Relaxed structures: HgPo

In HgPo, a fraction x of the Po atoms was replaced by Te. Every composition used one cell of 8 atoms with 4 of these sites, and the atoms and the lattice relaxed.

HgPo (Fm-3m), relaxed in r2SCAN (our DFT code):
{"group": "Fm-3m", "cell": {"a": 6.247}, "sites": [["Hg", "4a", 0, 0, 0], ["Po", "4b", 0, 0, 0.5]]}

HgPo (Fm-3m), relaxed in PBEsol (our DFT code):
{"group": "Fm-3m", "cell": {"a": 6.159}, "sites": [["Hg", "4a", 0, 0, 0], ["Po", "4b", 0, 0, 0.5]]}

HgPo (Fm-3m), relaxed in OFR2 (VASP):
{"group": "Fm-3m", "cell": {"a": 6.178}, "sites": [["Hg", "4a", 0, 0, 0], ["Po", "4b", 0, 0, 0.5]]}

HgPo (Fm-3m), relaxed in HSE06 (our DFT code):
{"group": "Fm-3m", "cell": {"a": 6.23}, "sites": [["Hg", "4a", 0, 0, 0], ["Po", "4b", 0, 0, 0.5]]}

HgPo (Fm-3m), relaxed in HISS (our DFT code):
{"group": "Fm-3m", "cell": {"a": 6.213}, "sites": [["Hg", "4a", 0, 0, 0], ["Po", "4b", 0, 0, 0.5]]}

Hg4Po3Te (Pm-3m), relaxed in PBEsol (our DFT code):
{"group": "Pm-3m", "cell": {"a": 6.122}, "sites": [["Hg", "1a", 0, 0, 0], ["Hg", "3c", 0, 0.5, 0.5], ["Po", "3d", 0, 0, 0.5], ["Te", "1b", 0.5, 0.5, 0.5]]}

Hg4Po3Te (Pm-3m), relaxed in OFR2 (VASP):
{"group": "Pm-3m", "cell": {"a": 6.144}, "sites": [["Hg", "1a", 0, 0, 0], ["Hg", "3c", 0, 0.5, 0.5], ["Po", "3d", 0, 0, 0.5], ["Te", "1b", 0.5, 0.5, 0.5]]}

Hg4Po3Te (Pm-3m), relaxed in HSE06 (our DFT code):
{"group": "Pm-3m", "cell": {"a": 6.194}, "sites": [["Hg", "1a", 0, 0, 0], ["Hg", "3c", 0, 0.5, 0.5], ["Po", "3d", 0, 0, 0.5], ["Te", "1b", 0.5, 0.5, 0.5]]}

Hg2PoTe (P4/mmm), relaxed in r2SCAN (our DFT code):
{"group": "P4/mmm", "cell": {"a": 4.367, "c": 6.166}, "sites": [["Hg", "1a", 0, 0, 0], ["Hg", "1d", 0.5, 0.5, 0.5], ["Po", "1b", 0, 0, 0.5], ["Te", "1c", 0.5, 0.5, 0]]}

Hg2PoTe (P4/mmm), relaxed in PBEsol (our DFT code):
{"group": "P4/mmm", "cell": {"a": 4.303, "c": 6.08}, "sites": [["Hg", "1a", 0, 0, 0], ["Hg", "1d", 0.5, 0.5, 0.5], ["Po", "1b", 0, 0, 0.5], ["Te", "1c", 0.5, 0.5, 0]]}

Hg2PoTe (P4/mmm), relaxed in OFR2 (VASP):
{"group": "P4/mmm", "cell": {"a": 4.322, "c": 6.103}, "sites": [["Hg", "1a", 0, 0, 0], ["Hg", "1d", 0.5, 0.5, 0.5], ["Po", "1b", 0, 0, 0.5], ["Te", "1c", 0.5, 0.5, 0]]}

Hg2PoTe (P4/mmm), relaxed in HSE06 (our DFT code):
{"group": "P4/mmm", "cell": {"a": 4.355, "c": 6.152}, "sites": [["Hg", "1a", 0, 0, 0], ["Hg", "1d", 0.5, 0.5, 0.5], ["Po", "1b", 0, 0, 0.5], ["Te", "1c", 0.5, 0.5, 0]]}

Hg2PoTe (P4/mmm), relaxed in HISS (our DFT code):
{"group": "P4/mmm", "cell": {"a": 4.342, "c": 6.134}, "sites": [["Hg", "1a", 0, 0, 0], ["Hg", "1d", 0.5, 0.5, 0.5], ["Po", "1b", 0, 0, 0.5], ["Te", "1c", 0.5, 0.5, 0]]}

Hg4PoTe3 (Pm-3m), relaxed in PBEsol (our DFT code):
{"group": "Pm-3m", "cell": {"a": 6.043}, "sites": [["Hg", "1b", 0.5, 0.5, 0.5], ["Hg", "3d", 0, 0, 0.5], ["Po", "1a", 0, 0, 0], ["Te", "3c", 0, 0.5, 0.5]]}

Hg4PoTe3 (Pm-3m), relaxed in OFR2 (VASP):
{"group": "Pm-3m", "cell": {"a": 6.07}, "sites": [["Hg", "1b", 0.5, 0.5, 0.5], ["Hg", "3d", 0, 0, 0.5], ["Po", "1a", 0, 0, 0], ["Te", "3c", 0, 0.5, 0.5]]}

Hg4PoTe3 (Pm-3m), relaxed in HSE06 (our DFT code):
{"group": "Pm-3m", "cell": {"a": 6.116}, "sites": [["Hg", "1b", 0.5, 0.5, 0.5], ["Hg", "3d", 0, 0, 0.5], ["Po", "1a", 0, 0, 0], ["Te", "3c", 0, 0.5, 0.5]]}

HgTe (Fm-3m), relaxed in OFR2 (VASP):
{"group": "Fm-3m", "cell": {"a": 6.029}, "sites": [["Hg", "4a", 0, 0, 0], ["Te", "4b", 0, 0, 0.5]]}

HgTe (Fm-3m), relaxed in HISS (our DFT code):
{"group": "Fm-3m", "cell": {"a": 6.055}, "sites": [["Hg", "4a", 0, 0, 0], ["Te", "4b", 0, 0, 0.5]]}
